Crystal record: TiNbWAl (P4mm)

TiNbWAl was modelled from TiTaWAl (P4mm) by replacing Ta by Nb.

The geometry is from r2SCAN (500 eV cutoff) under symmetry constraints. Values from PBEsol follow a separate relaxation.

Computing times, on virtual CPUs of a shared AMD EPYC server
Method | k-points | One run
r2SCAN | 12×12×7 | 44 s on 1 CPU
PBEsol | 12×12×7 | 27 s on 1 CPU
HSE06 | 10×10×6 | 52 s on 4 CPUs
HISS+SOC | 10×10×6 | 2.4 min on 12 CPUs
One run is the wall time to compute the 4-atom cell from scratch, at fixed geometry with those k-points, plus any analysis of its bands, orbitals and charges, which differs between methods.

The plasma energy is the unscreened one, from the bands' slopes on the Fermi surface, which was sampled on a fine grid of its own, and not on the k-mesh. It is not the plasmon's energy, which is shifted by transitions between bands. Among metals that have been measured, Drude fits to optical data mostly come within 10% of such values for simple and noble metals. They are up to about 40% lower for transition metals and their compounds, and lower still for strongly correlated ones. The mean over directions is a root mean square. Spin-orbit coupling can matter with W: in tests on metals with 5d elements, it lowered the plasma energy by 5% typically and 17% at most. The resistivity is only the part that phonons cause in a perfect, ordered crystal, by the Boltzmann equation with harmonic phonons and no thermal expansion. In tests, half of 74 compounds measured 1.1 to 2 times r2SCAN's value, or 1.2 to 2.1 times PBEsol's, in part from their defects. A quarter measured more, carbides often several times as much, and a few about a third less than was computed. Spin-orbit coupling is left out, and can matter with W: in tests with Ta, W, Re, Ir and Pt, leaving it out put the resistivity 4 to 36% low. The mean over directions is the inverse of the mean conductivity, and is near a polycrystal's value.

The crystal is tetragonal (P4mm). Its primitive cell in extended XYZ format, in Å:
4
Lattice="3.2758 0 0 0 3.2758 0 0 0 6.1378" pbc="T T T"
Al 1.638 1.638 4.582
Ti 0 0 0.01
Nb 0 0 2.963
W 1.638 1.638 1.465

At 0 K, r2SCAN finds no imaginary vibration in a supercell of 128 atoms.

Method | Formation energy (eV/atom) | Volume per atom (Å³) | Resistivity from phonons at 300 K (mean over directions), in μΩ cm | Drude plasma energy (mean over directions), in eV
r2SCAN | −0.253 | 16.47 | 56.1 | 2.71
PBEsol | −0.229 | 16.13 | 41.7 | 2.89

It has no band gap in r2SCAN, and the states at the Fermi level are mainly Nb d, Ti d and W d. It has none in HSE06 or HISS+SOC either.